Cd2Zn3Al (R-3m)

This crystal was modelled from Mg2Zn3Al (R-3m) by replacing Mg by Cd.

How was it computed?
Structure relaxed by r2SCAN in our DFT code. Relaxed separately: the hybrid HSE06 (our DFT code).

Computing times, on virtual CPUs of a shared AMD EPYC server
Method | k-points | One run
r2SCAN (our DFT code) | 9×9×9 | 46 s on 1 CPU
r2SCAN+D3(BJ) (GPAW) | 9×9×9 | not given
HSE06 (our DFT code) | 7×7×7 | 51 s on 4 CPUs
One run is the wall time to compute the 6-atom cell from scratch, at fixed geometry with those k-points, plus any analysis of its bands, orbitals and charges, which differs between methods.

A machine-learned potential finds that this structure, once disturbed, distorts and gains at least 7 meV per atom. The plasma energy is the unscreened one, from the bands' slopes on the Fermi surface, which was sampled on a fine grid of its own, and not on the k-mesh. It is not the plasmon's energy, which is shifted by transitions between bands. Among metals that have been measured, Drude fits to optical data mostly come within 10% of such values for simple and noble metals. They are up to about 40% lower for transition metals and their compounds, and lower still for strongly correlated ones. The mean over directions is a root mean square. The product ρλ of resistivity and mean free path follows from the Fermi surface alone, which was sampled on a fine grid of its own, and not on the k-mesh. It assumes one mean free path λ for all electrons, and gives neither ρ nor λ by itself. The smaller it is, the less resistivity a thin film's or wire's surfaces add. As a guide to real films it is rough: among metals that have been measured, fits to resistivity against thickness match it for some, and are larger for most, at times tenfold. The mean over directions is a harmonic one, and can be far from the value in any one direction: here the values in the basal plane and along c differ by a factor of up to 1.7. HSE06 tends to make a metal's bands too wide and its moments too large, so a GGA is often nearer to measurement.

Where are the atoms?
The crystal is trigonal (R-3m). Its primitive cell in fractional coordinates:
a, b, c = 5.656, 5.656, 5.656 Å; α, β, γ = 52.55°, 52.55°, 52.55°
Cd 0.3826 0.3826 0.3826
Cd 0.6174 0.6174 0.6174
Al 0 0 0
Zn 0 0 0.5
Zn 0.5 0 0
Zn 0 0.5 0

What does the calculation predict?
Property | r2SCAN | HSE06
Formation energy (eV/atom) | 0.106 | 0.089
Volume per atom (Å³) | 17.59 | 18.21
Drude plasma energy (mean over directions), in eV | 8.22 | n/a
Resistivity times mean free path, ρλ (mean over directions), in 10⁻¹⁶ Ω m² | 9.7 | n/a

It has no band gap in r2SCAN. It has none in HSE06 either.

What is known of its stability?
At 0 K, the machine-learned potential PET-MAD-S 1.6 finds a vibration that is very soft or unstable. In r2SCAN it is unstable against its elements.